Relaxed structures: La2Sn2O7

In La2Sn2O7, one La atom in 8 was replaced by Y or Lu. All runs used one cell of 44 atoms, in which the atoms and the lattice relaxed.

La2Sn2O7 (Fd-3m), relaxed in r2SCAN+SOC:
{"group": "Fd-3m", "origin": 2, "cell": {"a": 10.727}, "sites": [["La", "16d", 0, 0, 0.5], ["O", "8b", 0.125, 0.125, 0.625], ["O", "48f", 0.0799, 0.375, 0.375], ["Sn", "16c", 0, 0, 0]]}

La2Sn2O7 (Fd-3m), relaxed in CAM-B3LYP:
{"group": "Fd-3m", "origin": 2, "cell": {"a": 10.725}, "sites": [["La", "16d", 0, 0, 0.5], ["O", "8b", 0.125, 0.125, 0.625], ["O", "48f", 0.079, 0.375, 0.375], ["Sn", "16c", 0, 0, 0]]}

Y substituting for La in La2Sn2O7 (Fd-3m), 1 in 8, relaxed in HSE06:
{"group": "P2/m", "cell": {"a": 7.538, "b": 7.537, "c": 10.66, "beta": 90.01}, "sites": [["La", "1b", 0, 0.5, 0], ["La", "1c", 0, 0, 0.5], ["La", "1e", 0.5, 0.5, 0], ["La", "4o", 0.2531, 0.2488, 0.7477], ["O", "2m", 0.2502, 0, 0.9188], ["O", "2m", 0.2563, 0, 0.3337], ["O", "2m", 0.2619, 0, 0.6177], ["O", "2n", 0.2502, 0.5, 0.8734], ["O", "2n", 0.2502, 0.5, 0.5799], ["O", "2n", 0.2514, 0.5, 0.1722], ["O", "4o", 0.0438, 0.2938, 0.3752], ["O", "4o", 0.0459, 0.2042, 0.1257], ["O", "4o", 0.4549, 0.2051, 0.1252], ["O", "4o", 0.4551, 0.2905, 0.378], ["Sn", "1a", 0, 0, 0], ["Sn", "1d", 0.5, 0, 0], ["Sn", "1f", 0, 0.5, 0.5], ["Sn", "1h", 0.5, 0.5, 0.5], ["Sn", "4o", 0.2508, 0.2488, 0.2515], ["Y", "1g", 0.5, 0, 0.5]]}

Y substituting for La in La2Sn2O7 (Fd-3m), 1 in 8, relaxed in PBEsol:
{"group": "P2/m", "cell": {"a": 7.535, "b": 7.534, "c": 10.657, "beta": 90.02}, "sites": [["La", "1b", 0, 0.5, 0], ["La", "1c", 0, 0, 0.5], ["La", "1e", 0.5, 0.5, 0], ["La", "4o", 0.2528, 0.2487, 0.7477], ["O", "2m", 0.2502, 0, 0.9168], ["O", "2m", 0.2569, 0, 0.336], ["O", "2m", 0.2613, 0, 0.618], ["O", "2n", 0.2501, 0.5, 0.8735], ["O", "2n", 0.2503, 0.5, 0.582], ["O", "2n", 0.2514, 0.5, 0.1703], ["O", "4o", 0.0417, 0.2918, 0.3752], ["O", "4o", 0.0438, 0.2062, 0.1258], ["O", "4o", 0.4569, 0.2072, 0.1252], ["O", "4o", 0.457, 0.2879, 0.3783], ["Sn", "1a", 0, 0, 0], ["Sn", "1d", 0.5, 0, 0], ["Sn", "1f", 0, 0.5, 0.5], ["Sn", "1h", 0.5, 0.5, 0.5], ["Sn", "4o", 0.2508, 0.2487, 0.2515], ["Y", "1g", 0.5, 0, 0.5]]}

Y substituting for La in La2Sn2O7 (Fd-3m), 1 in 8, relaxed in r2SCAN:
{"group": "P2/m", "cell": {"a": 7.558, "b": 7.556, "c": 10.688, "beta": 90.04}, "sites": [["La", "1b", 0, 0.5, 0], ["La", "1c", 0, 0, 0.5], ["La", "1e", 0.5, 0.5, 0], ["La", "4o", 0.2529, 0.2487, 0.7476], ["O", "2m", 0.2502, 0, 0.9189], ["O", "2m", 0.2568, 0, 0.334], ["O", "2m", 0.2619, 0, 0.6177], ["O", "2n", 0.2501, 0.5, 0.8734], ["O", "2n", 0.2502, 0.5, 0.5799], ["O", "2n", 0.2516, 0.5, 0.1724], ["O", "4o", 0.0439, 0.2939, 0.3752], ["O", "4o", 0.0459, 0.2041, 0.1258], ["O", "4o", 0.4549, 0.2051, 0.1252], ["O", "4o", 0.4552, 0.29, 0.3782], ["Sn", "1a", 0, 0, 0], ["Sn", "1d", 0.5, 0, 0], ["Sn", "1f", 0, 0.5, 0.5], ["Sn", "1h", 0.5, 0.5, 0.5], ["Sn", "4o", 0.2509, 0.2487, 0.2515], ["Y", "1g", 0.5, 0, 0.5]]}

Y substituting for La in La2Sn2O7 (Fd-3m), 1 in 8, relaxed in r2SCAN+SOC:
{"group": "P2/m", "cell": {"a": 7.557, "b": 7.555, "c": 10.687, "beta": 90.04}, "sites": [["La", "1b", 0, 0.5, 0], ["La", "1c", 0, 0, 0.5], ["La", "1e", 0.5, 0.5, 0], ["La", "4o", 0.2529, 0.2487, 0.7476], ["O", "2m", 0.2502, 0, 0.9189], ["O", "2m", 0.2568, 0, 0.334], ["O", "2m", 0.2619, 0, 0.6177], ["O", "2n", 0.2501, 0.5, 0.8734], ["O", "2n", 0.2502, 0.5, 0.5799], ["O", "2n", 0.2516, 0.5, 0.1724], ["O", "4o", 0.0439, 0.2939, 0.3752], ["O", "4o", 0.0459, 0.2041, 0.1258], ["O", "4o", 0.4549, 0.2051, 0.1252], ["O", "4o", 0.4552, 0.29, 0.3782], ["Sn", "1a", 0, 0, 0], ["Sn", "1d", 0.5, 0, 0], ["Sn", "1f", 0, 0.5, 0.5], ["Sn", "1h", 0.5, 0.5, 0.5], ["Sn", "4o", 0.2509, 0.2487, 0.2515], ["Y", "1g", 0.5, 0, 0.5]]}

Y substituting for La in La2Sn2O7 (Fd-3m), 1 in 8, relaxed in CAM-B3LYP:
{"group": "P2/m", "cell": {"a": 7.554, "b": 7.554, "c": 10.684, "beta": 90.02}, "sites": [["La", "1b", 0, 0.5, 0], ["La", "1c", 0, 0, 0.5], ["La", "1e", 0.5, 0.5, 0], ["La", "4o", 0.2531, 0.2488, 0.7476], ["O", "2m", 0.2502, 0, 0.9196], ["O", "2m", 0.2563, 0, 0.3329], ["O", "2m", 0.2623, 0, 0.6175], ["O", "2n", 0.2502, 0.5, 0.8734], ["O", "2n", 0.2502, 0.5, 0.5791], ["O", "2n", 0.2515, 0.5, 0.1731], ["O", "4o", 0.0446, 0.2946, 0.3752], ["O", "4o", 0.0467, 0.2033, 0.1257], ["O", "4o", 0.4541, 0.2043, 0.1252], ["O", "4o", 0.4544, 0.2913, 0.378], ["Sn", "1a", 0, 0, 0], ["Sn", "1d", 0.5, 0, 0], ["Sn", "1f", 0, 0.5, 0.5], ["Sn", "1h", 0.5, 0.5, 0.5], ["Sn", "4o", 0.2508, 0.2488, 0.2515], ["Y", "1g", 0.5, 0, 0.5]]}

Lu substituting for La in La2Sn2O7 (Fd-3m), 1 in 8, relaxed in HSE06:
{"group": "P2/m", "cell": {"a": 7.531, "b": 7.531, "c": 10.651, "beta": 90.01}, "sites": [["La", "1d", 0.5, 0, 0], ["La", "1f", 0, 0.5, 0.5], ["La", "1h", 0.5, 0.5, 0.5], ["La", "4o", 0.2462, 0.2485, 0.7529], ["Lu", "1a", 0, 0, 0], ["O", "2m", 0.2353, 0, 0.884], ["O", "2m", 0.2422, 0, 0.1655], ["O", "2m", 0.2497, 0, 0.5815], ["O", "2n", 0.2483, 0.5, 0.3273], ["O", "2n", 0.2497, 0.5, 0.92], ["O", "2n", 0.2497, 0.5, 0.627], ["O", "4o", 0.0449, 0.2895, 0.1214], ["O", "4o", 0.0451, 0.2052, 0.3748], ["O", "4o", 0.4539, 0.204, 0.3741], ["O", "4o", 0.4566, 0.2935, 0.1247], ["Sn", "1b", 0, 0.5, 0], ["Sn", "1c", 0, 0, 0.5], ["Sn", "1e", 0.5, 0.5, 0], ["Sn", "1g", 0.5, 0, 0.5], ["Sn", "4o", 0.2491, 0.2485, 0.2482]]}

Lu substituting for La in La2Sn2O7 (Fd-3m), 1 in 8, relaxed in PBEsol:
{"group": "P2/m", "cell": {"a": 7.527, "b": 7.527, "c": 10.647, "beta": 90.02}, "sites": [["La", "1b", 0, 0.5, 0], ["La", "1c", 0, 0, 0.5], ["La", "1e", 0.5, 0.5, 0], ["La", "4o", 0.2537, 0.2483, 0.7471], ["Lu", "1g", 0.5, 0, 0.5], ["O", "2m", 0.2503, 0, 0.9165], ["O", "2m", 0.2589, 0, 0.337], ["O", "2m", 0.2646, 0, 0.616], ["O", "2n", 0.2502, 0.5, 0.873], ["O", "2n", 0.2503, 0.5, 0.5821], ["O", "2n", 0.2518, 0.5, 0.1708], ["O", "4o", 0.0413, 0.2914, 0.3753], ["O", "4o", 0.0439, 0.2061, 0.126], ["O", "4o", 0.4569, 0.2073, 0.1252], ["O", "4o", 0.4569, 0.2867, 0.3792], ["Sn", "1a", 0, 0, 0], ["Sn", "1d", 0.5, 0, 0], ["Sn", "1f", 0, 0.5, 0.5], ["Sn", "1h", 0.5, 0.5, 0.5], ["Sn", "4o", 0.251, 0.2484, 0.2519]]}

Lu substituting for La in La2Sn2O7 (Fd-3m), 1 in 8, relaxed in r2SCAN:
{"group": "P2/m", "cell": {"a": 7.549, "b": 7.547, "c": 10.676, "beta": 90.04}, "sites": [["La", "1b", 0, 0.5, 0], ["La", "1c", 0, 0, 0.5], ["La", "1e", 0.5, 0.5, 0], ["La", "4o", 0.2538, 0.2483, 0.7469], ["Lu", "1g", 0.5, 0, 0.5], ["O", "2m", 0.2502, 0, 0.9185], ["O", "2m", 0.259, 0, 0.3351], ["O", "2m", 0.2656, 0, 0.6154], ["O", "2n", 0.2501, 0.5, 0.8729], ["O", "2n", 0.2503, 0.5, 0.58], ["O", "2n", 0.252, 0.5, 0.173], ["O", "4o", 0.0435, 0.2934, 0.3753], ["O", "4o", 0.0461, 0.2039, 0.126], ["O", "4o", 0.4549, 0.2052, 0.1253], ["O", "4o", 0.4551, 0.2887, 0.3791], ["Sn", "1a", 0, 0, 0], ["Sn", "1d", 0.5, 0, 0], ["Sn", "1f", 0, 0.5, 0.5], ["Sn", "1h", 0.5, 0.5, 0.5], ["Sn", "4o", 0.2511, 0.2484, 0.252]]}

Lu substituting for La in La2Sn2O7 (Fd-3m), 1 in 8, relaxed in r2SCAN+SOC:
{"group": "P2/m", "cell": {"a": 7.548, "b": 7.547, "c": 10.675, "beta": 90.04}, "sites": [["La", "1b", 0, 0.5, 0], ["La", "1c", 0, 0, 0.5], ["La", "1e", 0.5, 0.5, 0], ["La", "4o", 0.2538, 0.2483, 0.7469], ["Lu", "1g", 0.5, 0, 0.5], ["O", "2m", 0.2502, 0, 0.9185], ["O", "2m", 0.259, 0, 0.3351], ["O", "2m", 0.2657, 0, 0.6153], ["O", "2n", 0.2501, 0.5, 0.8729], ["O", "2n", 0.2503, 0.5, 0.58], ["O", "2n", 0.252, 0.5, 0.173], ["O", "4o", 0.0435, 0.2934, 0.3753], ["O", "4o", 0.0461, 0.2039, 0.126], ["O", "4o", 0.4549, 0.2052, 0.1253], ["O", "4o", 0.4551, 0.2887, 0.3791], ["Sn", "1a", 0, 0, 0], ["Sn", "1d", 0.5, 0, 0], ["Sn", "1f", 0, 0.5, 0.5], ["Sn", "1h", 0.5, 0.5, 0.5], ["Sn", "4o", 0.2511, 0.2484, 0.252]]}

Lu substituting for La in La2Sn2O7 (Fd-3m), 1 in 8, relaxed in CAM-B3LYP:
{"group": "P2/m", "cell": {"a": 7.547, "b": 7.548, "c": 10.675, "beta": 90.01}, "sites": [["La", "1d", 0.5, 0, 0], ["La", "1f", 0, 0.5, 0.5], ["La", "1h", 0.5, 0.5, 0.5], ["La", "4o", 0.2461, 0.2484, 0.753], ["Lu", "1a", 0, 0, 0], ["O", "2m", 0.2348, 0, 0.8843], ["O", "2m", 0.2421, 0, 0.1662], ["O", "2m", 0.2497, 0, 0.5807], ["O", "2n", 0.2482, 0.5, 0.3264], ["O", "2n", 0.2497, 0.5, 0.9209], ["O", "2n", 0.2497, 0.5, 0.627], ["O", "4o", 0.0457, 0.2903, 0.1213], ["O", "4o", 0.0459, 0.2044, 0.3748], ["O", "4o", 0.4531, 0.2032, 0.3741], ["O", "4o", 0.4558, 0.2943, 0.1247], ["Sn", "1b", 0, 0.5, 0], ["Sn", "1c", 0, 0, 0.5], ["Sn", "1e", 0.5, 0.5, 0], ["Sn", "1g", 0.5, 0, 0.5], ["Sn", "4o", 0.249, 0.2485, 0.2482]]}
